Relaxed structures: Al3PAs2

Biaxial strain was applied to Al3PAs2 in the (0001) plane. Positive strain is tensile. Indices refer to the conventional cell of the ordered crystal (P3m1). On the cubic axes of the simpler crystal in which P and As aren't told apart, (0001) is of the type {111}. The atoms and the rest of the lattice relaxed, so that the only stress is the imposed one.

Al3PAs2 (P3m1), +0.8% biaxial strain in the (0001) plane, relaxed in r2SCAN (VASP):
{"group": "P3m1", "cell": {"a": 3.997, "c": 9.676}, "sites": [["Al", "1a", 0, 0, 0.0057], ["Al", "1b", "1/3", "2/3", 0.6662], ["Al", "1c", "2/3", "1/3", 0.3266], ["As", "1b", "1/3", "2/3", 0.9199], ["As", "1c", "2/3", "1/3", 0.5807], ["P", "1a", 0, 0, 0.2509]]}

Al3PAs2 (P3m1), +0.8% biaxial strain in the (0001) plane, relaxed in PBEsol (Quantum ESPRESSO):
{"group": "P3m1", "cell": {"a": 3.997, "c": 9.673}, "sites": [["Al", "1a", 0, 0, 0.0061], ["Al", "1b", "1/3", "2/3", 0.6661], ["Al", "1c", "2/3", "1/3", 0.3261], ["As", "1b", "1/3", "2/3", 0.9201], ["As", "1c", "2/3", "1/3", 0.5804], ["P", "1a", 0, 0, 0.2512]]}

Al3PAs2 (P3m1), +0.8% biaxial strain in the (0001) plane, relaxed in LDA (GPAW):
{"group": "P3m1", "cell": {"a": 3.969, "c": 9.605}, "sites": [["Al", "1a", 0, 0, 0.0057], ["Al", "1b", "1/3", "2/3", 0.6661], ["Al", "1c", "2/3", "1/3", 0.3264], ["As", "1b", "1/3", "2/3", 0.92], ["As", "1c", "2/3", "1/3", 0.5805], ["P", "1a", 0, 0, 0.2512]]}

Al3PAs2 (P3m1), +1.6% biaxial strain in the (0001) plane, relaxed in r2SCAN (VASP):
{"group": "P3m1", "cell": {"a": 4.028, "c": 9.64}, "sites": [["Al", "1a", 0, 0, 0.0051], ["Al", "1b", "1/3", "2/3", 0.6656], ["Al", "1c", "2/3", "1/3", 0.3262], ["As", "1b", "1/3", "2/3", 0.9205], ["As", "1c", "2/3", "1/3", 0.5812], ["P", "1a", 0, 0, 0.2513]]}

Al3PAs2 (P3m1), +1.6% biaxial strain in the (0001) plane, relaxed in PBEsol (Quantum ESPRESSO):
{"group": "P3m1", "cell": {"a": 4.028, "c": 9.632}, "sites": [["Al", "1a", 0, 0, 0.0055], ["Al", "1b", "1/3", "2/3", 0.6655], ["Al", "1c", "2/3", "1/3", 0.3256], ["As", "1b", "1/3", "2/3", 0.9207], ["As", "1c", "2/3", "1/3", 0.581], ["P", "1a", 0, 0, 0.2517]]}

Al3PAs2 (P3m1), +1.6% biaxial strain in the (0001) plane, relaxed in LDA (GPAW):
{"group": "P3m1", "cell": {"a": 4.001, "c": 9.564}, "sites": [["Al", "1a", 0, 0, 0.0051], ["Al", "1b", "1/3", "2/3", 0.6655], ["Al", "1c", "2/3", "1/3", 0.3259], ["As", "1b", "1/3", "2/3", 0.9206], ["As", "1c", "2/3", "1/3", 0.5812], ["P", "1a", 0, 0, 0.2517]]}

Al3PAs2 (P3m1), +2.4% biaxial strain in the (0001) plane, relaxed in r2SCAN (VASP):
{"group": "P3m1", "cell": {"a": 4.06, "c": 9.605}, "sites": [["Al", "1a", 0, 0, 0.0046], ["Al", "1b", "1/3", "2/3", 0.6651], ["Al", "1c", "2/3", "1/3", 0.3257], ["As", "1b", "1/3", "2/3", 0.921], ["As", "1c", "2/3", "1/3", 0.5818], ["P", "1a", 0, 0, 0.2517]]}

Al3PAs2 (P3m1), +2.4% biaxial strain in the (0001) plane, relaxed in LDA (GPAW):
{"group": "P3m1", "cell": {"a": 4.032, "c": 9.524}, "sites": [["Al", "1a", 0, 0, 0.0045], ["Al", "1b", "1/3", "2/3", 0.6649], ["Al", "1c", "2/3", "1/3", 0.3254], ["As", "1b", "1/3", "2/3", 0.9212], ["As", "1c", "2/3", "1/3", 0.5818], ["P", "1a", 0, 0, 0.2522]]}

Al3PAs2 (P3m1), +2.4% biaxial strain in the (0001) plane, other dimensions held, relaxed in r2SCAN (VASP):
{"group": "P3m1", "cell": {"a": 4.06, "c": 9.714}, "sites": [["Al", "1a", 0, 0, 0.0052], ["Al", "1b", "1/3", "2/3", 0.6657], ["Al", "1c", "2/3", "1/3", 0.3263], ["As", "1b", "1/3", "2/3", 0.9205], ["As", "1c", "2/3", "1/3", 0.5813], ["P", "1a", 0, 0, 0.2511]]}

Al3PAs2 (P3m1), +2.4% biaxial strain in the (0001) plane, other dimensions held, relaxed in LDA (GPAW):
{"group": "P3m1", "cell": {"a": 4.032, "c": 9.647}, "sites": [["Al", "1a", 0, 0, 0.0052], ["Al", "1b", "1/3", "2/3", 0.6656], ["Al", "1c", "2/3", "1/3", 0.3261], ["As", "1b", "1/3", "2/3", 0.9205], ["As", "1c", "2/3", "1/3", 0.5812], ["P", "1a", 0, 0, 0.2514]]}
